Relaxed structures: NaRhS2

One point defect at a time was put into NaRhS2: S vacancy; Rh-on-S antisite; O interstitial. The perfect cell has 28 atoms. Its lattice was held, and the atoms relaxed.

NaRhS2 (R-3m), relaxed in r2SCAN:
{"group": "R-3m", "cell": {"a": 3.609, "c": 18.765}, "sites": [["Na", "3a", 0, 0, 0], ["Rh", "3b", 0, 0, 0.5], ["S", "6c", 0, 0, 0.2303]]}

A neutral S vacancy in NaRhS2 (R-3m), 28-atom cell, relaxed in r2SCAN:
{"group": "R3", "cell": {"a": 9.549, "c": 18.765}, "sites": [["Na", "3a", 0, 0, 0.0014], ["Na", "9b", 0.0491, 0.2429, 0.6678], ["Na", "9b", 0.143, 0.7154, 0.0001], ["Rh", "3a", 0, 0, 0.499], ["Rh", "9b", 0.0488, 0.239, 0.1671], ["Rh", "9b", 0.148, 0.7132, 0.5012], ["S", "3a", 0, 0, 0.2307], ["S", "9b", 0.0469, 0.2345, 0.8951], ["S", "9b", 0.0483, 0.2405, 0.4354], ["S", "9b", 0.1428, 0.7125, 0.2295], ["S", "9b", 0.1435, 0.7172, 0.7697]]}

A neutral S vacancy in NaRhS2 (R-3m), 28-atom cell, relaxed in PBEsol:
{"group": "R3", "cell": {"a": 9.525, "c": 18.571}, "sites": [["Na", "3a", 0, 0, 0.9989], ["Na", "9b", 0.0492, 0.8098, 0.6666], ["Na", "9b", 0.141, 0.4258, 0.9981], ["Rh", "3a", 0, 0, 0.5009], ["Rh", "9b", 0.0463, 0.8152, 0.1659], ["Rh", "9b", 0.1435, 0.4275, 0.4995], ["S", "3a", 0, 0, 0.7708], ["S", "9b", 0.045, 0.8083, 0.439], ["S", "9b", 0.0508, 0.8104, 0.8953], ["S", "9b", 0.1413, 0.4263, 0.2295], ["S", "9b", 0.1453, 0.4318, 0.773]]}

A neutral Rh-on-S antisite in NaRhS2 (R-3m), 28-atom cell, spin-polarized, relaxed in r2SCAN:
{"group": "R3", "cell": {"a": 9.549, "c": 18.765}, "sites": [["Na", "3a", 0, 0, 0.0011], ["Na", "9b", 0.0539, 0.2486, 0.6633], ["Na", "9b", 0.1416, 0.7119, 0.9999], ["Rh", "3a", 0, 0, 0.5001], ["Rh", "3a", 0, 0, 0.7721], ["Rh", "9b", 0.0468, 0.2379, 0.1668], ["Rh", "9b", 0.1413, 0.7155, 0.5017], ["S", "3a", 0, 0, 0.2304], ["S", "9b", 0.0479, 0.2388, 0.4359], ["S", "9b", 0.0488, 0.2359, 0.8959], ["S", "9b", 0.1415, 0.713, 0.7696], ["S", "9b", 0.1516, 0.722, 0.2323]]}

A neutral Rh-on-S antisite in NaRhS2 (R-3m), 28-atom cell, spin-polarized, relaxed in PBEsol:
{"group": "R3", "cell": {"a": 9.525, "c": 18.571}, "sites": [["Na", "3a", 0, 0, 0.9991], ["Na", "9b", 0.0449, 0.8076, 0.6667], ["Na", "9b", 0.1387, 0.4186, 0.0032], ["Rh", "3a", 0, 0, 0.2284], ["Rh", "3a", 0, 0, 0.4999], ["Rh", "9b", 0.049, 0.8079, 0.1649], ["Rh", "9b", 0.1424, 0.4288, 0.4997], ["S", "3a", 0, 0, 0.771], ["S", "9b", 0.0463, 0.8084, 0.8954], ["S", "9b", 0.0545, 0.8175, 0.4361], ["S", "9b", 0.1424, 0.4282, 0.2291], ["S", "9b", 0.1459, 0.4305, 0.7721]]}

A neutral O interstitial in NaRhS2 (R-3m), 28-atom cell, relaxed in r2SCAN:
{"group": "R3", "cell": {"a": 9.549, "c": 18.765}, "sites": [["Na", "3a", 0, 0, 0.2845], ["Na", "9b", 0.0509, 0.2422, 0.9455], ["Na", "9b", 0.1414, 0.7102, 0.2828], ["O", "3a", 0, 0, 0.9847], ["Rh", "3a", 0, 0, 0.7815], ["Rh", "9b", 0.0474, 0.2378, 0.4484], ["Rh", "9b", 0.1438, 0.7145, 0.7846], ["S", "3a", 0, 0, 0.0673], ["S", "3a", 0, 0, 0.5119], ["S", "9b", 0.05, 0.2417, 0.1819], ["S", "9b", 0.0502, 0.2414, 0.7186], ["S", "9b", 0.1397, 0.7139, 0.0519], ["S", "9b", 0.1476, 0.7197, 0.5119]]}

A neutral O interstitial in NaRhS2 (R-3m), 28-atom cell, relaxed in PBEsol:
{"group": "R3", "cell": {"a": 9.525, "c": 18.571}, "sites": [["Na", "3a", 0, 0, 0.7155], ["Na", "9b", 0.0432, 0.8079, 0.3839], ["Na", "9b", 0.1409, 0.4232, 0.7209], ["O", "3a", 0, 0, 0.016], ["Rh", "3a", 0, 0, 0.2185], ["Rh", "9b", 0.0479, 0.8104, 0.8818], ["Rh", "9b", 0.1428, 0.429, 0.2184], ["S", "3a", 0, 0, 0.4899], ["S", "3a", 0, 0, 0.932], ["S", "9b", 0.047, 0.8062, 0.6132], ["S", "9b", 0.053, 0.8143, 0.1562], ["S", "9b", 0.1415, 0.4247, 0.4863], ["S", "9b", 0.1425, 0.4257, 0.9464]]}
